Relaxed structures from a DFT study of H on N's site in Ta3N5 (Cmcm)

They can include metastable forms and reference structures, such as a clean host or a free molecule. Learned potentials proposed many of the starting structures, and made any amorphous part.

A periodic cell (HN49Ta30, charge +2), relaxed in r2SCAN:
80
Lattice="0 -10.2616 0 0 0 10.2984 -9.6807 -5.1308 0" pbc="T T T"
Ta -0.005 -1.306 0.501
Ta -7.735 -11.635 0.615
Ta -3.862 -11.629 0.59
Ta -5.823 -6.492 0.595
Ta -1.948 -6.502 0.618
N -0.004 -7.111 0.743
N -5.797 -12.225 0.77
N -3.891 -7.094 0.766
N -7.803 -7.082 0.862
N -1.888 -1.942 0.866
N -7.733 -9.786 1.218
N -3.844 -9.788 1.217
N -0.001 -9.77 1.221
N -5.835 -4.654 1.219
N -1.937 -4.654 1.219
N -7.769 -12.679 2.573
Ta -7.598 -8.261 2.568
Ta -3.826 -8.274 2.572
Ta -0.013 -8.25 2.574
N -5.777 -7.645 2.571
N -1.93 -7.547 2.571
Ta -5.869 -3.138 2.572
Ta -2.08 -3.126 2.57
H -0.006 -2.582 2.568
N -3.912 -2.53 2.574
N -7.752 -9.784 3.928
N -3.843 -9.787 3.928
N 0.001 -9.771 3.929
N -5.824 -4.655 3.927
N -1.92 -4.652 3.927
N -7.805 -7.08 4.276
N -1.884 -1.945 4.278
N -5.798 -12.224 4.372
N -3.893 -7.095 4.374
N -0.007 -7.111 4.402
Ta -7.741 -11.635 4.528
Ta -1.951 -6.498 4.532
Ta -3.864 -11.63 4.553
Ta -5.827 -6.494 4.553
Ta -0.005 -1.305 4.644
Ta -9.678 -13.955 5.772
Ta -7.754 -8.914 5.761
Ta -3.883 -8.881 5.764
Ta -5.791 -3.75 5.765
Ta -1.92 -3.78 5.763
N -7.725 -13.406 5.91
N -9.676 -8.276 5.92
N -5.827 -8.282 5.895
N -1.946 -8.277 5.915
N -3.845 -3.151 5.89
N -7.738 -10.741 6.377
N -3.859 -10.743 6.369
N -9.678 -5.585 6.393
N -5.83 -5.611 6.369
N -1.95 -5.608 6.378
N -9.672 -12.957 7.722
N -5.779 -12.967 7.723
Ta -7.709 -12.28 7.721
Ta -3.835 -12.277 7.722
N -7.742 -7.838 7.724
N -3.886 -7.84 7.721
Ta -9.664 -7.167 7.723
Ta -5.816 -7.15 7.722
Ta -1.943 -7.151 7.723
N -1.923 -2.702 7.722
N -9.676 -5.586 9.049
N -7.747 -10.74 9.064
N -3.862 -10.744 9.072
N -5.815 -5.612 9.073
N -1.942 -5.609 9.064
N -7.727 -13.409 9.535
N -9.677 -8.276 9.53
N -1.946 -8.279 9.531
N -5.826 -8.283 9.551
N -3.846 -3.15 9.556
Ta -9.68 -13.956 9.679
Ta -7.752 -8.912 9.679
Ta -3.885 -8.881 9.678
Ta -5.793 -3.75 9.674
Ta -1.925 -3.782 9.679

A periodic cell (HN49Ta30, charge +2), relaxed in r2SCAN:
80
Lattice="0 -10.2616 0 0 0 10.2984 -9.6807 -5.1308 0" pbc="T T T"
Ta -9.672 -6.665 0.512
Ta -7.741 -11.662 0.628
Ta -3.876 -11.631 0.63
Ta -5.79 -6.501 0.622
Ta -1.927 -6.533 0.635
N -9.679 -12.404 0.761
N -5.818 -12.232 0.76
N -7.732 -7.084 0.772
N -3.857 -7.107 0.761
N -1.938 -1.954 0.77
H -9.677 -14.955 1.129
N -7.778 -9.794 1.22
N -3.883 -9.78 1.229
N -1.896 -4.663 1.22
N -5.799 -4.65 1.227
N -7.736 -12.696 2.586
Ta -7.738 -8.248 2.579
Ta -3.89 -8.249 2.58
N -5.806 -7.567 2.577
N -1.943 -7.552 2.59
N -9.679 -7.542 2.559
Ta -5.805 -3.118 2.579
Ta -1.951 -3.117 2.578
N -3.871 -2.437 2.572
Ta -0.004 -8.161 2.707
N -9.678 -14.9 3.851
N -7.722 -9.772 3.929
N -3.859 -9.773 3.932
N -5.805 -4.641 3.932
N -1.948 -4.641 3.929
N -9.678 -12.203 4.369
N -5.794 -12.223 4.391
N -7.747 -7.102 4.377
N -3.883 -7.092 4.394
N -1.931 -1.972 4.377
Ta -7.695 -11.61 4.54
Ta -3.859 -11.623 4.535
Ta -9.676 -6.519 4.487
Ta -5.813 -6.492 4.535
Ta -1.98 -6.478 4.538
Ta -7.737 -8.881 5.772
Ta -3.873 -8.892 5.769
Ta 0 -8.884 5.759
Ta -5.799 -3.761 5.769
Ta -1.936 -3.749 5.773
N -7.745 -13.413 5.908
N -9.675 -8.256 5.895
N -5.809 -8.286 5.917
N -1.925 -8.283 5.904
N -3.861 -3.156 5.917
N -9.678 -5.595 6.342
N -7.734 -10.737 6.377
N -3.857 -10.739 6.375
N -5.827 -5.608 6.377
N -1.94 -5.606 6.379
N -9.677 -13.002 7.725
N -5.792 -12.94 7.724
Ta -7.684 -12.272 7.71
Ta -3.842 -12.266 7.724
N -7.758 -7.819 7.732
N -3.875 -7.812 7.723
Ta -9.665 -7.108 7.678
Ta -5.81 -7.137 7.723
Ta -1.973 -7.137 7.716
N -1.909 -2.691 7.733
N -7.76 -10.757 9.076
N -3.863 -10.75 9.08
N -9.676 -5.592 9.129
N -5.792 -5.618 9.079
N -1.92 -5.626 9.078
N -7.73 -13.434 9.53
Ta 0 -8.815 9.528
N -5.81 -8.303 9.538
N -1.942 -8.303 9.531
N -3.865 -3.173 9.54
N -9.676 -8.246 9.571
Ta -7.714 -8.922 9.68
Ta -3.879 -8.903 9.685
Ta -5.802 -3.772 9.685
Ta -1.97 -3.789 9.681

A periodic cell (HN49Ta30, charge +2), relaxed in r2SCAN:
80
Lattice="0 -10.2616 0 0 0 10.2984 -9.6807 -5.1308 0" pbc="T T T"
Ta -7.633 -11.642 0.635
Ta -3.825 -11.61 0.623
Ta -9.678 -6.505 0.65
Ta -5.858 -6.479 0.61
Ta -2.06 -6.518 0.622
H -9.678 -12.162 0.725
N -5.787 -12.163 0.749
N -7.757 -7.1 0.763
N -3.902 -7.032 0.754
N -1.926 -1.966 0.767
N -9.67 -14.838 1.159
N -7.758 -9.783 1.224
N -3.847 -9.752 1.204
N -1.904 -4.656 1.224
N -5.837 -4.622 1.207
N -7.814 -12.698 2.474
N -1.875 -7.574 2.472
Ta -7.747 -8.258 2.573
Ta -3.874 -8.256 2.582
N -5.803 -7.586 2.558
Ta -5.82 -3.124 2.585
Ta -1.945 -3.127 2.576
N -3.888 -2.45 2.555
N -0.004 -2.414 2.568
Ta -0.009 -8.361 2.656
N -7.755 -9.784 3.926
N -3.856 -9.783 3.915
N -0.012 -9.802 3.938
N -1.915 -4.653 3.925
N -5.813 -4.65 3.917
N -5.841 -12.236 4.356
N -7.736 -7.103 4.382
N -3.846 -7.102 4.355
N -0.004 -7.122 4.406
N -1.951 -1.977 4.382
Ta -7.766 -11.623 4.547
Ta -3.888 -11.642 4.528
Ta -5.797 -6.509 4.526
Ta -1.922 -6.49 4.548
Ta 0 -1.416 4.555
Ta -9.679 -14.029 5.804
Ta -7.72 -8.889 5.764
Ta -3.851 -8.905 5.759
Ta -5.822 -3.771 5.765
Ta -1.95 -3.755 5.766
N -7.745 -13.424 5.924
N -9.673 -8.294 5.896
N -5.782 -8.287 5.91
N -1.927 -8.293 5.927
N -3.885 -3.157 5.909
N -3.885 -10.751 6.364
N -7.73 -10.744 6.371
N -9.677 -5.631 6.373
N -5.799 -5.62 6.364
N -1.946 -5.613 6.369
N -9.675 -12.973 7.718
N -5.817 -12.954 7.738
Ta -7.735 -12.262 7.733
Ta -3.861 -12.286 7.725
N -7.729 -7.847 7.722
N -3.848 -7.826 7.744
Ta -9.668 -7.181 7.707
Ta -5.792 -7.153 7.719
Ta -1.92 -7.128 7.732
N -1.933 -2.711 7.718
N -0.001 -0.504 9.043
N -7.794 -10.743 9.077
N -3.836 -10.737 9.061
N -5.839 -5.603 9.061
N -1.897 -5.608 9.072
Ta -9.677 -14.094 9.579
N -7.778 -13.384 9.602
Ta -3.867 -8.895 9.645
N -5.801 -8.285 9.555
N -9.676 -8.249 9.556
N -1.893 -8.245 9.611
N -3.871 -3.154 9.552
Ta -7.749 -8.896 9.675
Ta -5.813 -3.76 9.657
Ta -1.93 -3.765 9.687

A periodic cell (HN49Ta30), relaxed in r2SCAN:
80
Lattice="0 -10.2616 0 0 0 10.2984 -9.6807 -5.1308 0" pbc="T T T"
Ta -3.864 -11.619 0.615
Ta -1.912 -6.579 0.639
Ta -9.68 -6.484 0.611
Ta -5.814 -6.493 0.609
Ta -7.747 -11.664 0.657
N -5.83 -12.168 0.759
N -7.745 -7.094 0.756
N -3.851 -7.038 0.763
N -1.935 -1.968 0.753
N -9.618 -14.919 1.236
N -7.684 -9.771 1.223
N -3.854 -9.767 1.218
N -1.97 -4.653 1.226
N -5.806 -4.63 1.213
H -9.647 -11.504 1.472
N -7.76 -12.725 2.521
Ta -0.004 -8.266 2.525
N -1.919 -7.595 2.52
Ta -1.95 -3.139 2.544
Ta -7.753 -8.253 2.562
Ta -3.881 -8.246 2.573
N -5.804 -7.564 2.561
Ta -5.811 -3.121 2.569
N -3.883 -2.426 2.566
N -0.004 -2.446 2.582
N -7.753 -9.78 3.93
N -3.872 -9.778 3.921
N -0.017 -9.767 3.909
N -1.931 -4.653 3.93
N -5.805 -4.648 3.921
N -5.829 -12.237 4.369
N -7.74 -7.099 4.383
N -3.857 -7.1 4.366
N 0 -7.099 4.391
N -1.949 -1.975 4.388
Ta -7.765 -11.629 4.543
Ta -3.878 -11.634 4.524
Ta -5.802 -6.504 4.527
Ta -1.917 -6.496 4.54
Ta -0.006 -1.371 4.503
Ta -7.74 -8.884 5.764
Ta -3.86 -8.896 5.763
Ta 0 -8.909 5.757
Ta -5.822 -3.76 5.757
Ta -1.947 -3.749 5.759
N -7.749 -13.421 5.919
N -5.794 -8.286 5.908
N -1.928 -8.294 5.915
N -3.888 -3.154 5.915
N -0.002 -3.164 5.9
N -7.741 -10.742 6.379
N -3.879 -10.743 6.37
N -9.671 -5.625 6.359
N -5.804 -5.611 6.367
N -1.952 -5.613 6.375
N -9.679 -12.991 7.728
N -5.827 -12.943 7.742
Ta -7.752 -12.263 7.738
Ta -3.864 -12.279 7.728
N -7.739 -7.83 7.715
N -3.856 -7.808 7.728
Ta -9.678 -7.169 7.716
Ta -5.8 -7.145 7.72
Ta -1.917 -7.133 7.726
N -1.943 -2.702 7.719
N -7.859 -10.759 9.098
N -3.873 -10.732 9.068
N -5.832 -5.597 9.064
N -1.809 -5.638 9.096
N -0.062 -0.516 9.068
N -9.678 -8.323 9.527
N -5.801 -8.278 9.539
N -3.877 -3.164 9.542
N -7.781 -13.401 9.587
Ta -0.008 -8.922 9.626
N -1.917 -8.28 9.57
Ta -7.753 -8.906 9.696
Ta -3.867 -8.879 9.675
Ta -1.926 -3.786 9.705
Ta -5.821 -3.75 9.671

A periodic cell (HN99Ta60, charge +2), relaxed in r2SCAN:
160
Lattice="5.8084 -5.1308 10.2984 5.8084 -5.1308 -10.2984 13.553 5.1308 0" pbc="T T T"
Ta 15.471 -1.371 -9.678
N 13.546 -1.98 -9.541
H 5.806 -4.691 -9.172
Ta 9.694 -3.122 -7.722
Ta 13.549 -3.125 -7.728
N 11.618 -2.432 -7.727
N 15.483 -2.437 -7.725
N 9.689 -4.652 -6.373
N 13.55 -4.657 -6.377
N 5.809 -4.643 -6.443
N 15.484 0.483 -6.368
N 9.695 -1.973 -5.905
N 13.555 -1.98 -5.913
N 17.424 -1.969 -5.92
N 21.3 -1.968 -5.921
Ta 9.685 -6.503 -5.776
Ta 7.793 -1.355 -5.754
Ta 11.631 -1.368 -5.766
Ta 15.484 -1.374 -5.769
Ta 19.36 -1.384 -5.797
Ta 5.811 -3.764 -4.507
Ta 9.686 -3.768 -4.528
Ta 13.557 -3.768 -4.535
Ta 17.427 -3.765 -4.537
Ta 15.489 1.358 -4.526
N 3.871 -3.164 -4.397
N 7.744 -3.165 -4.401
N 11.621 -3.168 -4.391
N 15.492 -3.163 -4.394
N 19.363 -3.142 -4.412
N 13.552 1.979 -4.381
N 19.357 -0.479 -3.959
N 9.672 -5.622 -3.923
N 13.571 -5.621 -3.925
N 7.762 -0.485 -3.923
N 11.627 -0.487 -3.923
N 15.481 -0.489 -3.923
N 11.616 -7.853 -2.561
Ta 9.641 -7.144 -2.585
Ta 13.596 -7.14 -2.586
N 5.812 -2.719 -2.593
N 9.684 -2.717 -2.578
N 13.553 -2.717 -2.576
N 17.424 -2.706 -2.583
N 21.286 -2.695 -2.585
Ta 3.876 -2.019 -2.582
Ta 7.758 -2.028 -2.576
Ta 11.624 -2.031 -2.581
Ta 15.487 -2.031 -2.58
Ta 19.35 -2.015 -2.582
N 11.629 2.441 -2.563
N 15.482 2.439 -2.567
Ta 13.554 3.144 -2.617
N 9.696 -5.639 -1.216
N 13.543 -5.636 -1.216
N 17.425 -5.616 -1.226
N 21.278 -5.621 -1.225
N 3.899 -0.493 -1.229
N 7.745 -0.497 -1.229
N 11.617 -0.487 -1.233
N 15.49 -0.485 -1.234
N 19.366 -0.488 -1.238
Ta 11.617 -8.814 -0.776
N 9.662 -8.321 -0.77
N 13.571 -8.319 -0.769
N 3.882 -3.171 -0.768
N 7.754 -3.177 -0.768
N 11.62 -3.164 -0.763
N 15.484 -3.163 -0.76
N 19.354 -3.156 -0.773
N 9.677 1.96 -0.762
N 13.555 2.006 -0.727
Ta 5.825 -3.773 -0.621
Ta 9.692 -3.783 -0.615
Ta 13.549 -3.779 -0.614
Ta 17.418 -3.766 -0.62
Ta 21.279 -3.772 -0.619
Ta 11.577 1.348 -0.628
Ta 15.532 1.35 -0.629
Ta 7.738 1.354 -0.621
Ta 13.553 3.583 0.517
Ta 9.682 -6.538 0.625
Ta 13.552 -6.535 0.625
Ta 17.424 -6.502 0.617
Ta 3.891 -1.37 0.618
Ta 7.754 -1.379 0.616
Ta 11.619 -1.377 0.621
Ta 15.487 -1.375 0.621
Ta 19.358 -1.377 0.61
N 11.616 -7.286 0.762
N 15.481 -7.105 0.759
N 5.819 -1.984 0.756
N 9.686 -1.992 0.755
N 13.553 -1.984 0.756
N 17.424 -1.972 0.756
N 21.304 -1.975 0.759
N 11.604 3.183 0.77
N 15.505 3.185 0.769
N 5.813 -4.657 1.218
N 9.724 -4.681 1.228
N 13.512 -4.678 1.228
N 17.421 -4.651 1.224
N 21.274 -4.65 1.226
N 3.891 0.479 1.223
N 7.748 0.473 1.22
N 11.608 0.485 1.214
N 15.495 0.488 1.212
N 9.667 -7.574 2.588
N 13.565 -7.575 2.587
Ta 5.814 -3.119 2.56
Ta 9.684 -3.125 2.567
Ta 13.549 -3.125 2.569
Ta 17.416 -3.119 2.569
Ta 21.281 -3.12 2.577
N 3.881 -2.434 2.574
N 7.751 -2.441 2.572
N 11.619 -2.434 2.57
N 15.486 -2.432 2.568
N 19.356 -2.424 2.574
Ta 11.602 2.015 2.581
Ta 15.501 2.018 2.58
N 13.554 2.713 2.557
Ta 11.616 -8.167 2.722
N 5.803 -4.656 3.918
N 9.659 -4.652 3.922
N 13.577 -4.651 3.924
N 17.431 -4.648 3.926
N 11.617 0.48 3.917
N 15.489 0.481 3.916
N 11.615 -7.069 4.375
N 5.813 -1.98 4.382
N 9.685 -1.982 4.383
N 13.553 -1.981 4.385
N 17.419 -1.975 4.385
N 21.281 -1.969 4.393
Ta 9.631 -6.487 4.542
Ta 7.751 -1.375 4.522
Ta 11.619 -1.373 4.526
Ta 15.484 -1.372 4.526
Ta 19.343 -1.378 4.521
Ta 5.81 -3.758 5.727
Ta 9.685 -3.755 5.763
Ta 13.558 -3.757 5.771
Ta 17.423 -3.769 5.767
Ta 15.489 1.366 5.757
N 3.876 -3.164 5.909
N 7.742 -3.164 5.913
N 11.621 -3.165 5.909
N 15.495 -3.158 5.912
N 9.67 -5.613 6.374
N 11.63 -0.483 6.368
N 15.485 -0.48 6.37
N 19.355 -0.473 6.379
N 9.691 -2.693 7.718
N 13.559 -2.704 7.722
Ta 11.635 -2.011 7.721
Ta 15.494 -2.012 7.718
N 19.365 -0.467 9.142
N 11.621 -3.162 9.532
Ta 9.699 -3.774 9.677

A periodic cell (HN49Ta30, charge +2), relaxed in HSE06:
80
Lattice="0 -10.2616 0 0 0 10.2984 -9.6807 -5.1308 0" pbc="T T T"
Ta -9.674 -6.689 0.505
Ta -7.741 -11.668 0.625
Ta -3.875 -11.635 0.627
Ta -5.793 -6.504 0.619
Ta -1.93 -6.538 0.632
N -5.818 -12.241 0.763
N 0.001 -7.286 0.766
N -7.733 -7.098 0.773
N -3.859 -7.116 0.765
N -1.941 -1.97 0.77
H -9.679 -14.949 1.127
N -7.772 -9.797 1.211
N -3.881 -9.783 1.222
N -5.803 -4.652 1.22
N -1.905 -4.667 1.213
N -7.737 -12.695 2.587
Ta -7.741 -8.254 2.577
Ta -3.891 -8.254 2.579
N -5.807 -7.572 2.577
N -1.945 -7.553 2.592
Ta -5.808 -3.124 2.579
Ta -1.954 -3.123 2.577
N -3.873 -2.441 2.572
N 0 -2.416 2.561
Ta -0.006 -8.159 2.719
N -9.68 -14.895 3.863
N -7.723 -9.774 3.936
N -3.861 -9.774 3.939
N -5.807 -4.643 3.939
N -1.952 -4.642 3.936
N -9.679 -12.208 4.371
N -5.794 -12.231 4.387
N -7.749 -7.11 4.373
N -3.886 -7.1 4.391
N -1.932 -1.98 4.373
Ta -7.691 -11.611 4.544
Ta -3.859 -11.625 4.537
Ta -9.677 -6.519 4.487
Ta -5.816 -6.495 4.538
Ta -1.986 -6.479 4.543
Ta -9.679 -14.012 5.762
Ta -7.736 -8.876 5.768
Ta -3.872 -8.889 5.765
Ta -5.798 -3.758 5.766
Ta -1.936 -3.744 5.769
N -7.744 -13.403 5.913
N -5.807 -8.277 5.92
N -1.924 -8.272 5.909
N -9.674 -8.245 5.898
N -3.861 -3.146 5.921
N -9.676 -5.592 6.337
N -7.728 -10.733 6.371
N -3.855 -10.737 6.368
N -5.824 -5.605 6.369
N -1.943 -5.601 6.372
N -9.675 -12.996 7.727
N -5.79 -12.936 7.724
Ta -7.679 -12.265 7.71
Ta -3.839 -12.26 7.724
N -7.757 -7.816 7.731
N -3.874 -7.808 7.723
Ta -9.663 -7.103 7.676
Ta -5.808 -7.131 7.722
Ta -1.973 -7.13 7.715
N -1.907 -2.687 7.733
N -7.752 -10.757 9.082
N -3.862 -10.748 9.087
N -9.674 -5.591 9.144
N -5.793 -5.617 9.086
N -1.922 -5.626 9.084
Ta -9.679 -13.939 9.523
N -7.728 -13.423 9.524
N -5.806 -8.296 9.533
N -1.941 -8.292 9.525
N -3.865 -3.166 9.535
N -9.674 -8.249 9.559
Ta -7.708 -8.923 9.681
Ta -3.876 -8.902 9.687
Ta -5.802 -3.77 9.687
Ta -1.973 -3.79 9.683

A periodic cell (HN49Ta30, charge +1, net moment 1 μB), relaxed in HSE06:
80
Lattice="0 -10.2616 0 0 0 10.2984 -9.6807 -5.1308 0" pbc="T T T"
Ta -9.675 -6.688 0.494
Ta -7.727 -11.666 0.62
Ta -3.869 -11.632 0.619
Ta -5.793 -6.516 0.615
Ta -1.929 -6.544 0.633
N -9.671 -12.413 0.765
N -5.809 -12.241 0.759
N -7.74 -7.097 0.762
N -3.858 -7.118 0.768
N -1.943 -1.982 0.76
H -0.01 -9.816 1.138
N -7.765 -9.794 1.204
N -3.876 -9.785 1.223
N -5.8 -4.657 1.214
N -1.904 -4.672 1.214
N -7.724 -12.696 2.579
Ta -7.745 -8.254 2.566
Ta -3.889 -8.255 2.583
N -5.809 -7.572 2.57
N -1.938 -7.56 2.586
Ta -5.797 -3.128 2.576
Ta -1.949 -3.127 2.582
N -3.868 -2.442 2.568
N -0.003 -2.412 2.553
Ta -9.676 -13.282 2.702
N 0 -9.772 3.848
N -7.731 -9.776 3.925
N -3.868 -9.776 3.937
N -5.809 -4.649 3.933
N -1.95 -4.646 3.934
N -9.67 -12.199 4.354
N -5.789 -12.233 4.383
N -7.748 -7.111 4.369
N -3.88 -7.101 4.383
N -1.93 -1.984 4.378
Ta -7.685 -11.614 4.542
Ta -3.853 -11.623 4.533
Ta -9.67 -6.518 4.49
Ta -5.811 -6.504 4.528
Ta -1.977 -6.493 4.546
Ta -9.679 -14.011 5.739
Ta -7.731 -8.872 5.75
Ta -3.866 -8.885 5.781
Ta -5.798 -3.769 5.766
Ta -1.941 -3.756 5.768
N -7.738 -13.406 5.898
N -9.679 -8.258 5.904
N -5.811 -8.281 5.908
N -1.915 -8.275 5.887
N -3.861 -3.155 5.915
N -9.674 -5.592 6.338
N -7.713 -10.735 6.364
N -3.842 -10.739 6.367
N -5.814 -5.616 6.367
N -1.936 -5.612 6.374
N -9.672 -12.998 7.72
N -5.792 -12.946 7.717
Ta -7.685 -12.271 7.701
Ta -3.844 -12.267 7.722
N -7.758 -7.827 7.728
N -3.874 -7.827 7.721
Ta -9.662 -7.117 7.665
Ta -5.802 -7.148 7.719
Ta -1.961 -7.146 7.718
N -1.914 -2.696 7.729
N -7.756 -10.759 9.074
N -3.86 -10.75 9.083
N -9.664 -5.594 9.133
N -5.794 -5.624 9.078
N -1.916 -5.635 9.082
Ta -9.679 -13.944 9.513
N -7.723 -13.423 9.53
N -5.805 -8.294 9.542
N -1.937 -8.3 9.54
N -3.869 -3.174 9.526
N 0 -3.127 9.558
Ta -7.708 -8.919 9.657
Ta -3.874 -8.896 9.686
Ta -5.805 -3.778 9.681
Ta -1.975 -3.794 9.682

A periodic cell (HN49Ta30, charge +2), relaxed in DD-RSH-CAM:
80
Lattice="0 -10.2616 0 0 0 10.2984 -9.6807 -5.1308 0" pbc="T T T"
Ta -9.673 -6.692 0.505
Ta -7.74 -11.669 0.626
Ta -3.875 -11.636 0.628
Ta -5.793 -6.504 0.62
Ta -1.93 -6.539 0.633
N -5.818 -12.242 0.764
N 0.001 -7.288 0.767
N -7.732 -7.099 0.774
N -3.859 -7.117 0.766
N -1.941 -1.971 0.771
H -9.679 -14.95 1.13
N -7.771 -9.799 1.21
N -3.881 -9.784 1.221
N -5.803 -4.653 1.22
N -1.907 -4.668 1.212
N -7.737 -12.697 2.587
Ta -7.741 -8.257 2.577
Ta -3.892 -8.257 2.579
N -5.807 -7.574 2.577
N -1.945 -7.554 2.592
Ta -5.809 -3.126 2.579
Ta -1.955 -3.126 2.577
N -3.874 -2.444 2.571
N 0 -2.419 2.561
Ta -0.007 -8.16 2.72
N -9.68 -14.895 3.865
N -7.722 -9.775 3.936
N -3.861 -9.775 3.939
N -5.807 -4.644 3.94
N -1.952 -4.643 3.937
N -9.679 -12.208 4.371
N -5.793 -12.232 4.386
N -7.749 -7.111 4.371
N -3.886 -7.101 4.389
N -1.932 -1.98 4.371
Ta -7.69 -11.611 4.543
Ta -3.859 -11.625 4.536
Ta -9.677 -6.518 4.486
Ta -5.816 -6.495 4.536
Ta -1.986 -6.479 4.541
Ta -9.68 -14.011 5.765
Ta -7.736 -8.876 5.769
Ta -3.872 -8.889 5.766
Ta -5.798 -3.758 5.767
Ta -1.935 -3.744 5.77
N -7.744 -13.402 5.915
N -5.807 -8.276 5.922
N -1.924 -8.271 5.911
N -9.674 -8.243 5.899
N -3.86 -3.145 5.922
N -9.677 -5.591 6.337
N -7.728 -10.732 6.37
N -3.855 -10.736 6.367
N -5.824 -5.604 6.369
N -1.944 -5.6 6.371
N -9.675 -12.994 7.727
N -5.789 -12.933 7.724
Ta -7.677 -12.262 7.71
Ta -3.838 -12.257 7.724
N -7.756 -7.813 7.731
N -3.874 -7.806 7.723
Ta -9.662 -7.1 7.676
Ta -5.808 -7.128 7.722
Ta -1.974 -7.127 7.714
N -1.907 -2.684 7.733
N -7.75 -10.756 9.083
N -3.862 -10.748 9.087
N -9.674 -5.59 9.147
N -5.793 -5.616 9.086
N -1.924 -5.626 9.085
Ta -9.68 -13.938 9.52
N -7.728 -13.422 9.522
N -5.806 -8.295 9.531
N -1.941 -8.291 9.524
N -3.865 -3.165 9.533
N -9.674 -8.249 9.557
Ta -7.707 -8.923 9.68
Ta -3.877 -8.901 9.686
Ta -5.802 -3.77 9.686
Ta -1.974 -3.791 9.681

A periodic cell (HN49Ta30, charge +1, net moment 1 μB), relaxed in DD-RSH-CAM:
80
Lattice="0 -10.2616 0 0 0 10.2984 -9.6807 -5.1308 0" pbc="T T T"
Ta -9.674 -6.693 0.495
Ta -7.727 -11.667 0.621
Ta -3.868 -11.633 0.62
Ta -5.792 -6.517 0.616
Ta -1.929 -6.545 0.634
N -9.671 -12.417 0.766
N -5.809 -12.242 0.76
N -7.739 -7.099 0.763
N -3.858 -7.12 0.768
N -1.943 -1.983 0.761
H -0.011 -9.817 1.14
N -7.764 -9.796 1.204
N -3.876 -9.787 1.222
N -5.8 -4.658 1.213
N -1.905 -4.674 1.214
N -7.724 -12.697 2.579
Ta -7.745 -8.257 2.566
Ta -3.889 -8.258 2.583
N -5.809 -7.574 2.57
N -1.938 -7.562 2.587
Ta -5.798 -3.13 2.576
Ta -1.949 -3.13 2.582
N -3.868 -2.444 2.567
N -0.003 -2.414 2.553
Ta -9.677 -13.281 2.704
N 0 -9.772 3.85
N -7.73 -9.777 3.926
N -3.868 -9.777 3.937
N -5.808 -4.65 3.933
N -1.95 -4.647 3.935
N -9.67 -12.199 4.356
N -5.789 -12.235 4.381
N -7.748 -7.112 4.368
N -3.88 -7.102 4.382
N -1.93 -1.985 4.377
Ta -7.684 -11.614 4.542
Ta -3.852 -11.624 4.531
Ta -9.67 -6.518 4.489
Ta -5.811 -6.504 4.527
Ta -1.978 -6.492 4.545
Ta 0.001 -8.88 5.741
Ta -7.731 -8.872 5.751
Ta -3.866 -8.885 5.781
Ta -5.798 -3.769 5.767
Ta -1.941 -3.755 5.769
N -7.738 -13.405 5.901
N -9.679 -8.257 5.906
N -5.811 -8.28 5.909
N -1.916 -8.273 5.889
N -3.861 -3.154 5.917
N -9.674 -5.591 6.338
N -7.713 -10.733 6.363
N -3.843 -10.738 6.366
N -5.814 -5.614 6.366
N -1.937 -5.611 6.374
N -9.672 -12.995 7.72
N -5.791 -12.944 7.717
Ta -7.684 -12.267 7.7
Ta -3.843 -12.264 7.722
N -7.758 -7.824 7.728
N -3.874 -7.825 7.721
Ta -9.662 -7.114 7.665
Ta -5.802 -7.144 7.719
Ta -1.962 -7.141 7.718
N -1.914 -2.693 7.73
N -7.755 -10.758 9.075
N -3.86 -10.75 9.084
N -9.663 -5.593 9.136
N -5.794 -5.623 9.079
N -1.917 -5.634 9.083
Ta -9.68 -13.943 9.51
N -7.722 -13.423 9.528
N -5.805 -8.293 9.54
N -1.937 -8.299 9.537
N -3.87 -3.173 9.524
N 0 -3.127 9.556
Ta -7.708 -8.92 9.656
Ta -3.874 -8.896 9.684
Ta -5.805 -3.778 9.68
Ta -1.976 -3.794 9.681
